Magnetic moments of Ba2YMn4O8 (Cmmm)

The starting structure is that of Ba2YCu4O8 (Cmmm), with Cu replaced by Mn.

Method
VASP relaxed the atoms and the lattice in PBE+U, with PBE PAW potentials (O, Mn_pv, Y_sv, Ba_sv_GW), a 520 eV cutoff, Gaussian smearing of 0.05 eV, U = 3.9 eV on Mn d and 6×5×5 k-points along the computed cell's own vectors. r2SCAN was run once at that geometry, with no U, from the same starting spins. The spins are collinear and spin–orbit coupling is left out, so no moment has an orbital part. An atom's moment is the part within a sphere round it, so the atoms' moments needn't add up to the cell's. In a test, such moments on V to Ni lay typically 0.2 to 0.4 μB from measured ordered moments. In a test, a search of spin orders like the one below ended with antiparallel spins for three in four known antiferromagnets, and with parallel ones for seven in eight ferromagnets.

Computing times, on virtual CPUs of a shared Intel Xeon server
Method | k-points | Work | Runs | Total CPU time
PBE+U (VASP) | 6×5×5 | 1 cell of 15 atoms, relaxed | 7 | 5.4 h
r2SCAN (VASP) | 6×5×5 | 1 cell of 15 atoms, fixed geometry | 1 | 65 min
A total includes any relaxation, mostly from another method's geometry, and further runs for band edges, spin states, other properties or references, whose cells and meshes can differ.

A machine-learned potential finds that the relaxed structure, once disturbed, distorts and gains about 10 meV per atom or more. In a metal, r2SCAN tends to overstate moments. The PBE+U formation energy is against the pure elements, each relaxed by the same method but with no U on Mn. It includes the fitted corrections of Wang et al. (2021) that the Materials Project uses: −0.687 eV for each O and −1.668 eV for each Mn. In a test on known compounds, such values lay typically 0.05 eV per atom from measured enthalpies, and over 0.18 in one case of ten. It doesn't show whether the crystal is stable against other compounds.

Structure
The crystal is orthorhombic (Cmmm). Its 15-atom cell in POSCAR format:
Ba2YMn4O8
1.0
0 0 -3.9592
-4.1028 0 0
-2.0514 13.8564 0
O Mn Y Ba
8 4 1 2
Direct
0 0.1414 0.7172
0 0.8586 0.2828
0 0.5514 0.8973
0 0.4486 0.1027
0.5 0.0507 0.8986
0.5 0.9493 0.1014
0 0.7151 0.5698
0 0.2849 0.4302
0 0.0645 0.871
0 0.9355 0.129
0 0.2124 0.5753
0 0.7876 0.4247
0.5 0.5 0
0.5 0.3662 0.2675
0.5 0.6338 0.7325

Spin moments in μB, in the same order of atoms:
PBE+U: 0.03 0.03 0.02 0.02 0.02 0.02 −0.01 −0.01 4.39 4.39 4.28 4.28 0.02 0.00 0.00
r2SCAN: 0.08 0.08 0.06 0.06 0.06 0.06 0.05 0.05 4.23 4.23 4.03 4.03 0.02 0.00 0.00

Results
Net spin moment of the 15-atom cell: PBE+U gives 18.35 μB, r2SCAN gives 17.90 μB
Formation energy: PBE+U gives −2.541 eV/atom
Volume: PBE+U gives 15.01 Å³ per atom

In PBE+U the state given has parallel spins, and no gap or one of under 0.1 eV. Its spins started with sizes of 5 μB on Mn. The crystal was first relaxed from a start with parallel spins, and two other patterns of signs were then tried at that geometry. The first state is the one given. The nearest other had antiparallel spins that don't cancel, with a net moment of 0.60 μB for this cell, and lay 10 meV per atom of Mn above it. An order that wasn't tried may lie lower. The relaxation kept the symmetry of the atoms and their starting spins. Any distortions of under 0.02 Å were then averaged out.